Relaxed structures: Ta3Nb2V2N7

The amount of W in Ta3Nb2V2N7 was varied, by putting it in place of one Ta atom (site 2 of 3) in cells of 56 and 28 atoms. In each cell the atoms and the lattice relaxed.

Ta3Nb2V2N7 (P3m1), relaxed in GAM (VASP):
{"group": "P3m1", "cell": {"a": 2.903, "c": 19.81}, "sites": [["N", "1c", "2/3", "1/3", 0.0041], ["N", "1c", "2/3", "1/3", 0.1509], ["N", "1c", "2/3", "1/3", 0.284], ["N", "1c", "2/3", "1/3", 0.4303], ["N", "1c", "2/3", "1/3", 0.5629], ["N", "1c", "2/3", "1/3", 0.7102], ["N", "1c", "2/3", "1/3", 0.8576], ["Nb", "1a", 0, 0, 0.6364], ["Nb", "1a", 0, 0, 0.7835], ["Ta", "1a", 0, 0, 0.0779], ["Ta", "1a", 0, 0, 0.3572], ["Ta", "1a", 0, 0, 0.9305], ["V", "1a", 0, 0, 0.2175], ["V", "1a", 0, 0, 0.4969]]}

Ta3Nb2V2N7 (P3m1), relaxed in r2SCAN+SOC (our DFT code):
{"group": "P3m1", "cell": {"a": 2.896, "c": 19.668}, "sites": [["N", "1c", "2/3", "1/3", 0.0044], ["N", "1c", "2/3", "1/3", 0.1512], ["N", "1c", "2/3", "1/3", 0.2838], ["N", "1c", "2/3", "1/3", 0.4302], ["N", "1c", "2/3", "1/3", 0.5623], ["N", "1c", "2/3", "1/3", 0.71], ["N", "1c", "2/3", "1/3", 0.8579], ["Nb", "1a", 0, 0, 0.6361], ["Nb", "1a", 0, 0, 0.7835], ["Ta", "1a", 0, 0, 0.0782], ["Ta", "1a", 0, 0, 0.3571], ["Ta", "1a", 0, 0, 0.9308], ["V", "1a", 0, 0, 0.2176], ["V", "1a", 0, 0, 0.4967]]}

W substituting for Ta (site 2 of 3) in Ta3Nb2V2N7 (P3m1), 8.33% W, relaxed in r2SCAN (our DFT code):
{"group": "P3m1", "cell": {"a": 5.789, "c": 19.653}, "sites": [["N", "1b", "1/3", "2/3", 0.0047], ["N", "1b", "1/3", "2/3", 0.1514], ["N", "1b", "1/3", "2/3", 0.2845], ["N", "1b", "1/3", "2/3", 0.4296], ["N", "1b", "1/3", "2/3", 0.5621], ["N", "1b", "1/3", "2/3", 0.7098], ["N", "1b", "1/3", "2/3", 0.8579], ["N", "3d", 0.3313, 0.1656, 0.4288], ["N", "3d", 0.3313, 0.1657, 0.2854], ["N", "3d", 0.3329, 0.1664, 0.5618], ["N", "3d", 0.3329, 0.1664, 0.1517], ["N", "3d", 0.3333, 0.1667, 0.0047], ["N", "3d", 0.3333, 0.1667, 0.7098], ["N", "3d", "1/3", "1/6", 0.8579], ["Nb", "1a", 0, 0, 0.6358], ["Nb", "1a", 0, 0, 0.7833], ["Nb", "3d", 0, 0.5, 0.7833], ["Nb", "3d", 0.5, 0.0001, 0.6358], ["Ta", "1a", 0, 0, 0.0785], ["Ta", "1a", 0, 0, 0.9309], ["Ta", "3d", 0, 0.5, 0.9308], ["Ta", "3d", 0.5, 0.0001, 0.0785], ["Ta", "3d", 0.5005, 0.0009, 0.3572], ["V", "1a", 0, 0, 0.2182], ["V", "1a", 0, 0, 0.4962], ["V", "3d", 0.0014, 0.5007, 0.2179], ["V", "3d", 0.0015, 0.5007, 0.4965], ["W", "1a", 0, 0, 0.3571]]}

W substituting for Ta (site 2 of 3) in Ta3Nb2V2N7 (P3m1), 8.33% W, relaxed in PBEsol (our DFT code):
{"group": "P3m1", "cell": {"a": 5.759, "c": 19.543}, "sites": [["N", "1b", "1/3", "2/3", 0.0045], ["N", "1b", "1/3", "2/3", 0.1518], ["N", "1b", "1/3", "2/3", 0.2842], ["N", "1b", "1/3", "2/3", 0.4301], ["N", "1b", "1/3", "2/3", 0.562], ["N", "1b", "1/3", "2/3", 0.7097], ["N", "1b", "1/3", "2/3", 0.8575], ["N", "3d", 0.3309, 0.1655, 0.4292], ["N", "3d", 0.331, 0.1655, 0.2852], ["N", "3d", 0.3329, 0.1665, 0.5618], ["N", "3d", 0.333, 0.1665, 0.152], ["N", "3d", 0.3333, 0.1667, 0.0045], ["N", "3d", 0.3333, 0.1667, 0.8575], ["N", "3d", 0.3333, 0.1667, 0.7097], ["Nb", "1a", 0, 0, 0.6358], ["Nb", "1a", 0, 0, 0.7832], ["Nb", "3d", 0, 0.5, 0.7832], ["Nb", "3d", 0.5, 0.0001, 0.6358], ["Ta", "1a", 0, 0, 0.0786], ["Ta", "1a", 0, 0, 0.9307], ["Ta", "3d", 0, 0.5, 0.9307], ["Ta", "3d", 0.5, 0.0001, 0.0786], ["Ta", "3d", 0.5003, 0.0007, 0.3572], ["V", "1a", 0, 0, 0.2182], ["V", "1a", 0, 0, 0.4964], ["V", "3d", 0.0014, 0.5007, 0.4966], ["V", "3d", 0.0014, 0.5007, 0.218], ["W", "1a", 0, 0, 0.3572]]}

W substituting for Ta (site 2 of 3) in Ta3Nb2V2N7 (P3m1), 8.33% W, relaxed in GAM (VASP):
{"group": "P3m1", "cell": {"a": 5.801, "c": 19.783}, "sites": [["N", "1b", "1/3", "2/3", 0.0044], ["N", "1b", "1/3", "2/3", 0.1511], ["N", "1b", "1/3", "2/3", 0.2845], ["N", "1b", "1/3", "2/3", 0.4298], ["N", "1b", "1/3", "2/3", 0.5626], ["N", "1b", "1/3", "2/3", 0.71], ["N", "1b", "1/3", "2/3", 0.8576], ["N", "3d", 0.3315, 0.1658, 0.4289], ["N", "3d", 0.3316, 0.1658, 0.2854], ["N", "3d", 0.3329, 0.1665, 0.5623], ["N", "3d", 0.333, 0.1665, 0.1514], ["N", "3d", 0.3333, 0.1667, 0.0044], ["N", "3d", 0.3333, 0.1667, 0.71], ["N", "3d", 0.3333, 0.1667, 0.8576], ["Nb", "1a", 0, 0, 0.6361], ["Nb", "1a", 0, 0, 0.7833], ["Nb", "3d", 0, 0.5, 0.7833], ["Nb", "3d", 0.5, 0.0001, 0.6361], ["Ta", "1a", 0, 0, 0.0783], ["Ta", "1a", 0, 0, 0.9306], ["Ta", "3d", 0, 0.5, 0.9306], ["Ta", "3d", 0.5, 0.0001, 0.0783], ["Ta", "3d", 0.5004, 0.0007, 0.3572], ["V", "1a", 0, 0, 0.2182], ["V", "1a", 0, 0, 0.4963], ["V", "3d", 0.0015, 0.5007, 0.2178], ["V", "3d", 0.0015, 0.5008, 0.4967], ["W", "1a", 0, 0, 0.3572]]}

W substituting for Ta (site 2 of 3) in Ta3Nb2V2N7 (P3m1), 8.33% W, relaxed in r2SCAN+SOC (our DFT code):
{"group": "P3m1", "cell": {"a": 5.788, "c": 19.648}, "sites": [["N", "1b", "1/3", "2/3", 0.0047], ["N", "1b", "1/3", "2/3", 0.1514], ["N", "1b", "1/3", "2/3", 0.2845], ["N", "1b", "1/3", "2/3", 0.4296], ["N", "1b", "1/3", "2/3", 0.5621], ["N", "1b", "1/3", "2/3", 0.7098], ["N", "1b", "1/3", "2/3", 0.8579], ["N", "3d", 0.3313, 0.1656, 0.4288], ["N", "3d", 0.3313, 0.1657, 0.2853], ["N", "3d", 0.3329, 0.1664, 0.5618], ["N", "3d", 0.3329, 0.1665, 0.1517], ["N", "3d", 0.3333, 0.1667, 0.0047], ["N", "3d", 0.3333, 0.1667, 0.7098], ["N", "3d", 0.3333, 0.1667, 0.8579], ["Nb", "1a", 0, 0, 0.6359], ["Nb", "1a", 0, 0, 0.7834], ["Nb", "3d", 0, 0.5, 0.7834], ["Nb", "3d", 0.5, 0.0001, 0.6359], ["Ta", "1a", 0, 0, 0.0785], ["Ta", "1a", 0, 0, 0.9309], ["Ta", "3d", 0, 0.5, 0.9309], ["Ta", "3d", 0.5, 0.0001, 0.0785], ["Ta", "3d", 0.5005, 0.0009, 0.3571], ["V", "1a", 0, 0, 0.2182], ["V", "1a", 0, 0, 0.4962], ["V", "3d", 0.0014, 0.5007, 0.2178], ["V", "3d", 0.0014, 0.5007, 0.4965], ["W", "1a", 0, 0, 0.3571]]}

W substituting for Ta (site 2 of 3) in Ta3Nb2V2N7 (P3m1), 16.7% W, relaxed in r2SCAN (our DFT code):
28
Lattice="2.8922 0 0 -1.4461 2.5048 0 0 0 39.2805" pbc="T T T"
N 1.446 0.835 0.117
Ta 0 0 1.565
N 1.446 0.835 3.007
V 0 0 4.304
N 1.446 0.835 5.649
W 0 0 7.015
N 1.446 0.835 8.377
V 0 0 9.728
N 1.446 0.835 11.005
Nb 0 0 12.465
N 1.446 0.835 13.914
Nb 0 0 15.364
N 1.446 0.835 16.824
Ta 0 0 18.263
N 1.446 0.835 19.711
Ta 0 0 21.166
N 1.446 0.835 22.6
V 0 0 23.909
N 1.446 0.835 25.212
Ta 0 0 26.655
N 1.446 0.835 28.095
V 0 0 29.402
N 1.446 0.835 30.694
Nb 0 0 32.144
N 1.446 0.835 33.601
Nb 0 0 35.044
N 1.446 0.835 36.513
Ta 0 0 37.944

W substituting for Ta (site 2 of 3) in Ta3Nb2V2N7 (P3m1), 16.7% W, relaxed in PBEsol (our DFT code):
28
Lattice="2.8774 0 0 -1.4387 2.4919 0 0 0 39.0622" pbc="T T T"
N 1.439 0.831 0.117
Ta 0 0 1.56
N 1.439 0.831 2.998
V 0 0 4.285
N 1.439 0.831 5.613
W 0 0 6.978
N 1.439 0.831 8.34
V 0 0 9.672
N 1.439 0.831 10.943
Nb 0 0 12.393
N 1.439 0.831 13.832
Nb 0 0 15.273
N 1.439 0.831 16.721
Ta 0 0 18.157
N 1.439 0.831 19.597
Ta 0 0 21.048
N 1.439 0.831 22.48
V 0 0 23.776
N 1.439 0.831 25.068
Ta 0 0 26.508
N 1.439 0.831 27.947
V 0 0 29.242
N 1.439 0.831 30.525
Nb 0 0 31.967
N 1.439 0.831 33.415
Nb 0 0 34.849
N 1.439 0.831 36.305
Ta 0 0 37.732

W substituting for Ta (site 2 of 3) in Ta3Nb2V2N7 (P3m1), 16.7% W, relaxed in GAM (VASP):
28
Lattice="2.8981 0 0 -1.4491 2.5099 0 0 0 39.5551" pbc="T T T"
N 1.449 0.837 0.123
Ta 0 0 1.579
N 1.449 0.837 3.027
V 0 0 4.335
N 1.449 0.837 5.691
W 0 0 7.066
N 1.449 0.837 8.438
V 0 0 9.797
N 1.449 0.837 11.089
Nb 0 0 12.55
N 1.449 0.837 14.005
Nb 0 0 15.46
N 1.449 0.837 16.925
Ta 0 0 18.375
N 1.449 0.837 19.831
Ta 0 0 21.299
N 1.449 0.837 22.744
V 0 0 24.069
N 1.449 0.837 25.387
Ta 0 0 26.842
N 1.449 0.837 28.294
V 0 0 29.616
N 1.449 0.837 30.926
Nb 0 0 32.384
N 1.449 0.837 33.851
Nb 0 0 35.3
N 1.449 0.837 36.775
Ta 0 0 38.216

W substituting for Ta (site 2 of 3) in Ta3Nb2V2N7 (P3m1), 16.7% W, relaxed in r2SCAN+SOC (our DFT code):
28
Lattice="2.8917 0 0 -1.4459 2.5043 0 0 0 39.2742" pbc="T T T"
N 1.446 0.835 0.118
Ta 0 0 1.564
N 1.446 0.835 3.006
V 0 0 4.302
N 1.446 0.835 5.647
W 0 0 7.013
N 1.446 0.835 8.376
V 0 0 9.726
N 1.446 0.835 11.003
Nb 0 0 12.464
N 1.446 0.835 13.912
Nb 0 0 15.363
N 1.446 0.835 16.822
Ta 0 0 18.262
N 1.446 0.835 19.708
Ta 0 0 21.163
N 1.446 0.835 22.597
V 0 0 23.905
N 1.446 0.835 25.208
Ta 0 0 26.65
N 1.446 0.835 28.09
V 0 0 29.397
N 1.446 0.835 30.689
Nb 0 0 32.138
N 1.446 0.835 33.596
Nb 0 0 35.039
N 1.446 0.835 36.508
Ta 0 0 37.938
